Relaxed structures: AgAl3

In strained AgAl3, one Al atom in 24 (next to 4 Ag and 8 Al) was replaced by Ga or Cd. All runs used one cell of 32 atoms, in which the atoms and the lattice normal to the strained plane relaxed.

AgAl3 (P4/mmm), under -1% of biaxial strain in the (001) plane, relaxed in PBE (VASP):
{"group": "P4/mmm", "cell": {"a": 2.86, "c": 8.067}, "sites": [["Ag", "1b", 0, 0, 0.5], ["Al", "1a", 0, 0, 0], ["Al", "2h", 0.5, 0.5, 0.2492]]}

Ga substituting for Al (next to 4 Ag and 8 Al) in AgAl3 (P4/mmm), under -1% of biaxial strain in the (001) plane, 1 in 24, relaxed in PBE (VASP):
{"group": "I4mm", "cell": {"a": 8.088, "c": 16.157}, "sites": [["Ag", "8d", 0, 0.2497, 0.75], ["Ag", "8d", 0, 0.2509, 0.2489], ["Al", "2a", 0, 0, 0.1247], ["Al", "2a", 0, 0, 0.624], ["Al", "2a", 0, 0, 0.8756], ["Al", "4b", 0, 0.5, 0.1247], ["Al", "4b", 0, 0.5, 0.3751], ["Al", "8c", 0.2498, 0.2498, 0.6246], ["Al", "8c", 0.2499, 0.2499, 0.8754], ["Al", "8d", 0, 0.2497, 0.0001], ["Al", "8d", 0, 0.2519, 0.5006], ["Ga", "2a", 0, 0, 0.3777]]}

Cd substituting for Al (next to 4 Ag and 8 Al) in AgAl3 (P4/mmm), under -1% of biaxial strain in the (001) plane, 1 in 24, relaxed in PBE (VASP):
{"group": "I4mm", "cell": {"a": 8.088, "c": 16.271}, "sites": [["Ag", "8d", 0, 0.2492, 0.7505], ["Ag", "8d", 0, 0.2528, 0.2468], ["Al", "2a", 0, 0, 0.1237], ["Al", "2a", 0, 0, 0.6244], ["Al", "2a", 0, 0, 0.8759], ["Al", "4b", 0, 0.5, 0.125], ["Al", "4b", 0, 0.5, 0.3751], ["Al", "8c", 0.2468, 0.2468, 0.8758], ["Al", "8c", 0.2495, 0.2495, 0.6244], ["Al", "8d", 0, 0.2501, 0.0005], ["Al", "8d", 0, 0.2548, 0.502], ["Cd", "2a", 0, 0, 0.3758]]}
